Relaxed structures: Ge5Si3

A uniaxial stress strained Ge5Si3 along [11-20]. Positive strain is tensile. The atoms and the rest of the lattice relaxed, so that the only stress is the imposed one.

Ge5Si3 (P3m1), relaxed in PBE (GPAW):
{"group": "P3m1", "cell": {"a": 3.987, "c": 13.076}, "sites": [["Ge", "1a", 0, 0, 0.0924], ["Ge", "1a", 0, 0, 0.9021], ["Ge", "1b", "1/3", "2/3", 0.1583], ["Ge", "1b", "1/3", "2/3", 0.35], ["Ge", "1c", "2/3", "1/3", 0.6535], ["Si", "1a", 0, 0, 0.4113], ["Si", "1a", 0, 0, 0.5916], ["Si", "1c", "2/3", "1/3", 0.8408]]}

Ge5Si3 (P3m1), -1% uniaxial strain along [11-20], relaxed in PBE (GPAW):
{"group": "Cm", "cell": {"a": 6.923, "b": 3.947, "c": 13.091, "beta": 90.0}, "sites": [["Ge", "2a", 0.1679, 0.5, 0.8415], ["Ge", "2a", 0.168, 0.5, 0.6502], ["Ge", "2a", 0.332, 0, 0.3464], ["Ge", "2a", 0.5, 0.5, 0.9078], ["Ge", "2a", 0.5, 0.5, 0.0977], ["Si", "2a", 0.0001, 0, 0.5886], ["Si", "2a", 0.3322, 0, 0.1593], ["Si", "2a", 0.4998, 0.5, 0.4085]]}

Ge5Si3 (P3m1), -0.5% uniaxial strain along [11-20], relaxed in PBE (GPAW):
{"group": "Cm", "cell": {"a": 6.915, "b": 3.967, "c": 13.084, "beta": 90.0}, "sites": [["Ge", "2a", 0, 0, 0.9077], ["Ge", "2a", 0.1673, 0.5, 0.8416], ["Ge", "2a", 0.1673, 0.5, 0.6501], ["Ge", "2a", 0.3326, 0, 0.3464], ["Ge", "2a", 0.5, 0.5, 0.0978], ["Si", "2a", 0.0001, 0, 0.5887], ["Si", "2a", 0.3327, 0, 0.1592], ["Si", "2a", 0.4999, 0.5, 0.4084]]}

Ge5Si3 (P3m1), +0.5% uniaxial strain along [11-20], relaxed in PBE (GPAW):
{"group": "Cm", "cell": {"a": 6.898, "b": 4.007, "c": 13.068, "beta": 90.0}, "sites": [["Ge", "2a", 0, 0, 0.9076], ["Ge", "2a", 0.166, 0.5, 0.3466], ["Ge", "2a", 0.334, 0, 0.8418], ["Ge", "2a", 0.334, 0, 0.6499], ["Ge", "2a", 0.5, 0.5, 0.098], ["Si", "2a", 0.0001, 0, 0.5888], ["Si", "2a", 0.1661, 0.5, 0.1591], ["Si", "2a", 0.4999, 0.5, 0.4083]]}

Ge5Si3 (P3m1), +1% uniaxial strain along [11-20], relaxed in PBE (GPAW):
{"group": "Cm", "cell": {"a": 6.889, "b": 4.027, "c": 13.06, "beta": 90.0}, "sites": [["Ge", "2a", 0.1653, 0.5, 0.3467], ["Ge", "2a", 0.3346, 0, 0.8419], ["Ge", "2a", 0.3347, 0, 0.6498], ["Ge", "2a", 0.5, 0.5, 0.098], ["Ge", "2a", 0.5, 0.5, 0.9075], ["Si", "2a", 0.0002, 0, 0.5888], ["Si", "2a", 0.1655, 0.5, 0.159], ["Si", "2a", 0.4998, 0.5, 0.4082]]}

Ge5Si3 (P3m1), +1% uniaxial strain along [11-20], other dimensions held, relaxed in PBE (GPAW):
{"group": "Cm", "cell": {"a": 6.906, "b": 4.027, "c": 13.076, "beta": 90.0}, "sites": [["Ge", "2a", 0.1656, 0.5, 0.6533], ["Ge", "2a", 0.3343, 0, 0.1581], ["Ge", "2a", 0.3344, 0, 0.3502], ["Ge", "2a", 0.5, 0.5, 0.902], ["Ge", "2a", 0.5, 0.5, 0.0925], ["Si", "2a", 0.0001, 0, 0.4112], ["Si", "2a", 0.1657, 0.5, 0.841], ["Si", "2a", 0.4999, 0.5, 0.5918]]}
